Computed properties of K2CdBrCl3 (Cm)

K2CdBrCl3 was modelled from K2CdBr4 (C2/m) by replacing 75% of the Br by Cl in an ordered pattern.

We optimised the atoms and lattice with plane-wave HSE06 in our DFT code, keeping the symmetry. We then ran LAK (VASP) on the result. For comparison we relaxed it with r2SCAN (our DFT code) and the machine-learned potential PET-OMAD-S.

Computing times, on virtual CPUs of a shared AMD EPYC server
Method | k-points | One run
HSE06 (our DFT code) | 5×5×5 | 2 min on 2 CPUs
r2SCAN (our DFT code) | 6×6×6 | 1.7 min on 1 CPU
LAK (VASP) | 6×6×6 | not given
DD-r2SCANH (our DFT code) | 3×3×3 | 1.8 min on 1 CPU
PET-OMAD-S | n/a | under 1 s on 1 CPU
One run is the wall time to compute the 7-atom cell from scratch, at fixed geometry with those k-points, plus any analysis of its bands, orbitals and charges, which differs between methods. One run of DD-r2SCANH (our DFT code) leaves out the run for its permittivity. Semilocal runs correct the energies, forces and stresses of HSE06 (our DFT code) for a coarse k-mesh, and a single run's time leaves them out.

The formation energy's elemental references include the Br2 molecule.

The crystal is monoclinic (Cm). Its primitive cell in POSCAR format:
K2CdBrCl3
1.0
0 -4.1235 0
-7.1153 2.0617 -0.0429
-2.9002 2.0617 -7.1768
K Cl Br Cd
2 3 1 1
Direct
0.6421 0.6033 0.6809
0.3482 0.3797 0.3168
0.9645 0.2623 0.6667
0.0416 0.7474 0.3357
0.6518 0.2189 0.0847
0.3467 0.7815 0.9119
0.005 0.0068 0.0032

Cd has 2 Br at 2.86 and 4 Cl at 2.53 to 2.77 Å.

At 0 K, HSE06 finds no imaginary vibration at the zone centre. Its HSE06 energy of mixing from K2CdBr4 and K2CdCl4 in the C2/m structure is +4 meV/atom.

Property | Method and value
Band gap (eV) | HSE06 gives 4.71, r2SCAN gives 4.07, LAK gives 4.24
Formation energy (eV/atom) | HSE06 gives −1.677, r2SCAN gives −1.824, PET-OMAD-S gives −1.576
Volume per atom (Å³) | HSE06 gives 30.01, r2SCAN gives 29.06, PET-OMAD-S gives 28.40
Bulk modulus (GPa) | PET-OMAD-S gives 17
Harmonic-mean electron mass (m_e) | r2SCAN gives 0.432
Shear modulus (GPa) | PET-OMAD-S gives 9

In HSE06 the gap is indirect. The hybrid DD-r2SCANH in our DFT code disagrees on the band gap, giving 6.66 eV.